Relaxed structures: MnS2

The amount of Fe in a sheet of MnS2 was varied, by putting it in place of one Mn atom in cells of 36, 21 and 12 atoms. In each cell the atoms and the in-plane lattice relaxed.

A sheet of MnS2, spin-polarized, relaxed in r2SCAN (our DFT code):
3
Lattice="3.3647 0 0 -1.6824 2.9139 0 0 0 15.6282" pbc="T T F"
S 0 1.943 6.508
Mn 0 0 7.814
S 1.682 0.971 9.12

A sheet of MnS2, spin-polarized, relaxed in PBEsol (our DFT code):
3
Lattice="3.2213 0 0 -1.6106 2.7897 0 0 0 15.6282" pbc="T T F"
S 0 1.86 6.466
Mn 0 0 7.814
S 1.611 0.93 9.162

A sheet of MnS2, spin-polarized, relaxed in optB86b-vdW+U (VASP):
3
Lattice="3.4181 0 0 -1.709 2.9602 0 0 0 15.6282" pbc="T T F"
S 0 1.973 6.486
Mn 0 0 7.814
S 1.709 0.987 9.143

A sheet of MnS2, spin-polarized, relaxed in MS-B86bl (VASP):
3
Lattice="3.3624 0 0 -1.6812 2.9119 0 0 0 15.6282" pbc="T T F"
S 0 1.941 6.507
Mn 0 0 7.814
S 1.681 0.971 9.121

A sheet of MnS2, spin-polarized, relaxed in r2SCAN+rVV10 (our DFT code):
3
Lattice="3.3488 0 0 -1.6744 2.9002 0 0 0 15.6282" pbc="T T F"
S 0 1.933 6.503
Mn 0 0 7.814
S 1.674 0.967 9.125

A sheet of MnS2, spin-polarized, relaxed in HSEsol (our DFT code):
3
Lattice="3.3396 0 0 -1.6698 2.8922 0 0 0 15.6282" pbc="T T F"
S 0 1.928 6.519
Mn 0 0 7.814
S 1.67 0.964 9.109

A sheet of MnS2, spin-polarized, relaxed in HSE06 (our DFT code):
3
Lattice="3.3839 0 0 -1.692 2.9306 0 0 0 15.6282" pbc="T T F"
S 0 1.954 6.515
Mn 0 0 7.814
S 1.692 0.977 9.113

A sheet of MnS2, spin-polarized, relaxed in LDA (SIESTA):
3
Lattice="3.1376 0 0 -1.5688 2.7172 0 0 0 15.6282" pbc="T T F"
S 0 1.811 6.429
Mn 0 0 7.814
S 1.569 0.906 9.199

Fe substituting for Mn in a sheet of MnS2, 8.33% Fe, spin-polarized, relaxed in PBEsol (our DFT code):
36
Lattice="-9.6098 5.5482 0 0 -11.0965 0 0 0 15.6282" pbc="T T F"
S 0 -9.282 6.448
S -1.571 -0.907 6.448
S -8.039 4.641 6.448
S -4.815 -6.47 6.467
S -1.6 -6.483 6.467
S -6.416 -3.704 6.459
S -3.196 -3.692 6.467
S 0 -3.688 6.459
S -8.01 -0.935 6.467
S -4.795 -0.921 6.467
S -3.194 1.844 6.459
S -6.414 1.856 6.467
Mn -1.578 -8.364 7.814
Mn -6.455 -5.548 7.814
Mn -3.203 -5.548 7.814
Mn 0 -5.548 7.814
Mn -8.032 -2.816 7.814
Mn -4.805 -2.774 7.814
Mn -1.578 -2.732 7.814
Mn -6.407 0 7.814
Mn -3.155 0 7.814
Fe 0 0 7.814
Mn -8.032 2.816 7.814
Mn -4.805 2.774 7.814
S -3.196 -7.404 9.161
S 0 -7.408 9.169
S -8.039 -4.641 9.18
S -4.815 -4.627 9.161
S -1.6 -4.614 9.161
S -6.414 -1.856 9.161
S -3.194 -1.844 9.169
S 0 -1.814 9.18
S -8.01 0.935 9.161
S -4.795 0.921 9.161
S -1.571 0.907 9.18
S -6.416 3.704 9.169

Fe substituting for Mn in a sheet of MnS2, 8.33% Fe, spin-polarized, relaxed in r2SCAN+rVV10 (our DFT code):
36
Lattice="-10.0022 5.7748 0 0 -11.5495 0 0 0 15.6282" pbc="T T F"
S 0 -9.647 6.512
S -5.002 -6.737 6.498
S -1.666 -6.738 6.498
S -6.673 -3.852 6.496
S -3.333 -3.849 6.498
S 0 -3.845 6.496
S -8.336 -0.964 6.498
S -5 -0.963 6.498
S -1.648 -0.951 6.512
S -6.669 1.926 6.498
S -3.329 1.922 6.496
S -8.354 4.823 6.512
Mn -1.659 -8.676 7.814
Mn -6.685 -5.775 7.814
Mn -3.334 -5.775 7.814
Mn 0 -5.775 7.814
Mn -8.343 -2.902 7.814
Mn -5.001 -2.887 7.814
Mn -1.659 -2.873 7.814
Mn -6.668 0 7.814
Mn -3.318 0 7.814
Fe 0 0 7.814
Mn -8.343 2.902 7.814
Mn -5.001 2.887 7.814
S -3.333 -7.701 9.13
S 0 -7.705 9.133
S -8.354 -4.823 9.116
S -5.002 -4.812 9.13
S -1.666 -4.811 9.13
S -6.669 -1.926 9.13
S -3.329 -1.922 9.133
S 0 -1.903 9.116
S -8.336 0.964 9.13
S -5 0.963 9.13
S -1.648 0.951 9.116
S -6.673 3.852 9.133

Fe substituting for Mn in a sheet of MnS2, 8.33% Fe, spin-polarized, relaxed in LDA (SIESTA):
36
Lattice="-9.4401 5.4502 0 0 -10.9005 0 0 0 15.6282" pbc="T T F"
S 0 -9.129 6.409
S -6.296 -3.635 6.439
S 0 -3.63 6.439
S -1.534 -0.886 6.409
S -3.144 1.815 6.439
S -7.906 4.564 6.409
S -1.571 -6.38 6.452
S -4.74 -6.349 6.452
S -3.129 -3.621 6.452
S -7.869 -0.93 6.452
S -4.7 -0.899 6.452
S -6.311 1.829 6.452
Mn -1.535 -8.241 7.814
Mn -6.37 -5.45 7.814
Mn -3.147 -5.45 7.814
Mn 0 -5.45 7.814
Mn -7.905 -2.791 7.814
Mn -4.72 -2.725 7.814
Mn -1.535 -2.659 7.814
Mn -6.293 0 7.814
Mn -3.071 0 7.814
Fe 0 0 7.814
Mn -4.72 2.725 7.814
Mn -7.905 2.791 7.814
S -3.129 -7.28 9.177
S 0 -7.27 9.189
S -7.906 -4.564 9.219
S -4.74 -4.551 9.177
S -1.571 -4.52 9.177
S -6.311 -1.829 9.177
S -3.144 -1.815 9.189
S 0 -1.772 9.219
S -7.869 0.93 9.177
S -4.7 0.899 9.177
S -1.534 0.886 9.219
S -6.296 3.635 9.189

Fe substituting for Mn in a sheet of MnS2, 14.3% Fe, spin-polarized, relaxed in PBEsol (our DFT code):
21
Lattice="7.9381 -2.7498 0 -1.5876 8.2495 0 0 0 15.6282" pbc="T T F"
S 0 1.802 6.44
S 4.79 4.598 6.44
S -0.027 7.349 6.44
S 4.76 -0.919 6.455
S 3.175 1.837 6.455
S 6.354 1.832 6.455
S 1.588 4.583 6.464
Fe 0 0 7.814
Mn 3.138 0.016 7.814
Mn 6.355 -0.04 7.814
Mn 1.555 2.726 7.815
Mn 4.795 2.774 7.814
Mn -0.005 5.54 7.815
Mn 3.213 5.484 7.815
S 6.378 -1.849 9.188
S 1.56 0.901 9.188
S 4.763 0.917 9.164
S -0.003 3.668 9.173
S 3.176 3.663 9.173
S 6.351 3.698 9.188
S 1.59 6.419 9.173

Fe substituting for Mn in a sheet of MnS2, 14.3% Fe, spin-polarized, relaxed in r2SCAN+rVV10 (our DFT code):
21
Lattice="8.3129 -2.8797 0 -1.6626 8.639 0 0 0 15.6282" pbc="T T F"
S 4.99 -0.961 6.493
S -0.002 1.899 6.511
S 3.323 1.919 6.493
S 6.65 1.923 6.493
S 1.663 4.799 6.492
S 5.007 4.808 6.511
S -0.017 7.691 6.511
Fe 0 0 7.814
Mn 3.314 0.003 7.816
Mn 6.653 -0.011 7.816
Mn 1.654 2.872 7.812
Mn 4.996 2.887 7.816
Mn -0.002 5.77 7.812
Mn 3.336 5.756 7.812
S 6.667 -1.932 9.117
S 1.644 0.952 9.117
S 4.988 0.96 9.136
S 0 3.837 9.135
S 3.328 3.841 9.135
S 6.653 3.86 9.117
S 1.66 6.721 9.135

Fe substituting for Mn in a sheet of MnS2, 14.3% Fe, spin-polarized, relaxed in LDA (SIESTA):
21
Lattice="7.8069 -2.7044 0 -1.5614 8.1131 0 0 0 15.6282" pbc="T T F"
S 4.674 -0.902 6.437
S -0.001 1.769 6.41
S 3.127 1.812 6.437
S 6.251 1.795 6.437
S 1.561 4.507 6.448
S 4.714 4.524 6.41
S -0.029 7.229 6.41
Fe 0 0 7.814
Mn 3.077 0.017 7.814
Mn 6.254 -0.048 7.814
Mn 1.523 2.673 7.815
Mn 4.722 2.736 7.814
Mn 3.169 5.392 7.815
Mn -0.008 5.457 7.815
S 6.275 -1.821 9.218
S 1.532 0.885 9.218
S 4.684 0.901 9.18
S -0.006 3.614 9.191
S 3.118 3.597 9.191
S 6.246 3.64 9.218
S 1.571 6.311 9.191

Fe substituting for Mn in a sheet of MnS2, 25% Fe, spin-polarized, relaxed in r2SCAN (our DFT code):
12
Lattice="6.6659 0 0 -3.3329 5.7728 0 0 0 15.6282" pbc="T T F"
S 0 1.904 6.513
S 3.333 1.924 6.493
S -1.684 4.821 6.513
S 1.684 4.821 6.513
Fe 0 0 7.814
Mn 3.333 0 7.814
Mn -1.666 2.886 7.814
Mn 1.666 2.886 7.814
S 1.649 0.952 9.115
S 5.017 0.952 9.115
S 0 3.849 9.135
S 3.333 3.869 9.115

Fe substituting for Mn in a sheet of MnS2, 25% Fe, spin-polarized, relaxed in PBEsol (our DFT code):
12
Lattice="6.3248 0 0 -3.1624 5.4775 0 0 0 15.6282" pbc="T T F"
S 3.162 1.826 6.441
S 0 1.805 6.453
S -1.6 4.575 6.453
S 1.6 4.575 6.453
Fe 0 0 7.814
Mn 3.162 0 7.814
Mn -1.581 2.739 7.814
Mn 1.581 2.739 7.814
S 1.563 0.902 9.175
S 4.762 0.902 9.175
S 0 3.652 9.188
S 3.162 3.673 9.175

Fe substituting for Mn in a sheet of MnS2, 25% Fe, spin-polarized, relaxed in optB86b-vdW+U (VASP):
12
Lattice="6.7937 0 0 -3.3968 5.8835 0 0 0 15.6282" pbc="T T F"
S 0 1.995 6.457
S 3.397 1.961 6.473
S -1.669 4.886 6.457
S 1.669 4.886 6.457
Fe 0 0 7.814
Mn 3.397 0 7.814
Mn -1.698 2.942 7.814
Mn 1.698 2.942 7.814
S 1.728 0.998 9.172
S 5.066 0.998 9.172
S 0 3.922 9.155
S 3.397 3.888 9.172

Fe substituting for Mn in a sheet of MnS2, 25% Fe, spin-polarized, relaxed in r2SCAN+rVV10 (our DFT code):
12
Lattice="6.6306 0 0 -3.3153 5.7423 0 0 0 15.6282" pbc="T T F"
S 0 1.895 6.508
S 3.315 1.914 6.487
S -1.674 4.795 6.508
S 1.674 4.795 6.508
Fe 0 0 7.814
Mn 3.315 0 7.814
Mn -1.658 2.871 7.814
Mn 1.658 2.871 7.814
S 1.641 0.947 9.12
S 4.99 0.947 9.12
S 0 3.828 9.141
S 3.315 3.847 9.12

Fe substituting for Mn in a sheet of MnS2, 25% Fe, spin-polarized, relaxed in LDA (SIESTA):
12
Lattice="6.242 0 0 -3.121 5.4058 0 0 0 15.6282" pbc="T T F"
S 0 1.784 6.434
S 3.121 1.802 6.426
S -1.576 4.514 6.434
S 1.576 4.514 6.434
Fe 0 0 7.814
Mn 3.121 0 7.814
Mn -1.561 2.703 7.814
Mn 1.561 2.703 7.814
S 1.545 0.892 9.194
S 4.697 0.892 9.194
S 0 3.604 9.203
S 3.121 3.621 9.194
